Crystal record: Ti4Cu3Hg (I4mm)

This crystal was modelled from TiAg (P4/nmm) by replacing Ag by Hg, then replacing 75% of the Hg by Cu in an ordered pattern.

The DFT code relaxed the cell in r2SCAN, with the DFT code's soft PAW datasets, plane waves to 500 eV, Gaussian smearing of 0.1 eV. A copy was also relaxed with the hybrid HSE06, PBEsol and the machine-learned potential MACE-MPA-0.

Computing times, on virtual CPUs of a shared AMD EPYC server
Method | k-points | One run
r2SCAN | 9×9×9 | 90 s on 1 CPU
PBEsol | 9×9×9 | 67 s on 1 CPU
r2SCAN+SOC | 9×9×9 | 3.1 min on 2 CPUs
HSE06 | 7×7×7 | 50 s on 8 CPUs
MACE-MPA-0 | n/a | under 1 s on 1 CPU
One run is the wall time to compute the 8-atom cell from scratch, at fixed geometry with those k-points, plus any analysis of its bands, orbitals and charges, which differs between methods.

HSE06 tends to make a metal's bands too wide and its moments too large, so a GGA is often nearer to measurement. The density of states is a broadened average over interpolated bands, and can be 20% or more from the value at the Fermi level itself.

The crystal is tetragonal (I4mm). Its primitive cell in extended XYZ format, in Å:
8
Lattice="-2.888 2.888 0 -2.888 -2.888 0 2.888 0 7.3731" pbc="T T T"
Ti -4.332 0 0.883
Ti -1.444 0 0.883
Ti 0 1.444 6.325
Ti 0 -1.444 6.338
Cu 1.444 0 4.611
Cu -1.444 0 4.611
Cu -2.888 -1.444 2.924
Hg -2.888 1.444 2.917

Property | Method and value
Formation energy (eV/atom) | r2SCAN gives −0.078, HSE06 gives −0.091, PBEsol gives −0.094, MACE-MPA-0 gives −0.058
Volume per atom (Å³) | r2SCAN gives 15.37, HSE06 gives 15.55, PBEsol gives 15.03, MACE-MPA-0 gives 15.74
Bulk modulus (GPa) | HSE06 gives 123, PBEsol gives 134, MACE-MPA-0 gives 128
Density of states within 0.4 eV of E_F (states/eV per atom) | r2SCAN gives 0.51, HSE06 gives 0.31, PBEsol gives 0.59
Shear modulus (GPa) | HSE06 gives 64, PBEsol gives 51, MACE-MPA-0 gives 36
Debye temperature from elasticity (K) | HSE06 gives 380, PBEsol gives 339, MACE-MPA-0 gives 291

It has no band gap in r2SCAN, and the states at the Fermi level are mainly Ti d. It has none in HSE06 either.

At 0 K, r2SCAN finds no imaginary vibration at the zone centre.